VFe2N3 (P-3m1)

This crystal was modelled from VCr2N3 (P-3m1; itself made from CrN by substitution) by replacing Cr by Fe.

We optimised the atoms and lattice with plane-wave PBEsol in VASP, keeping the symmetry. For comparison we relaxed it with the machine-learned potential PET-OMat-S.

Computing times, on virtual CPUs of a shared server
Method | k-points | One run
PBEsol (VASP) | 14×14×5 | 4 min on 2 CPUs
PET-OMat-S | n/a | under 1 s on 1 CPU
One run is the wall time to compute the 6-atom cell from scratch, at fixed geometry with those k-points, plus any analysis of its bands, orbitals and charges, which differs between methods.

A machine-learned potential finds that this structure, once disturbed, distorts and gains at least 84 meV per atom. The density of states is a broadened average over interpolated bands, and can be 20% or more from the value at the Fermi level itself. The spins were started parallel, and another order may lie lower.

Property | PBEsol | PET-OMat-S
Formation energy (eV/atom) | −0.339 | −0.207
Spin moment per atom (μB) | 0.63 | n/a
Volume per atom (Å³) | 8.11 | 8.39
Bulk modulus (GPa) | n/a | 173
Density of states at E_F (states/eV per atom) | 1.03 | n/a

It has no band gap in PBEsol, and the states at the Fermi level are mainly Fe d and V d. In GPAW, PBEsol gives a formation energy of −0.266 eV/atom.

At 0 K, PET-OMat-S finds it unstable, with imaginary vibration in a supercell of 24 atoms (down to 120i cm⁻¹).

{"space_group": "P-3m1 (No. 164)", "abc_angstrom": [2.854, 2.854, 6.901], "angles": [90, 90, 120], "sites": [["N", "2d", 0.3333, 0.6667, 0.1704], ["N", "1b", 0, 0, 0.5], ["V", "1a", 0, 0, 0], ["Fe", "2d", 0.6667, 0.3333, 0.3367]]}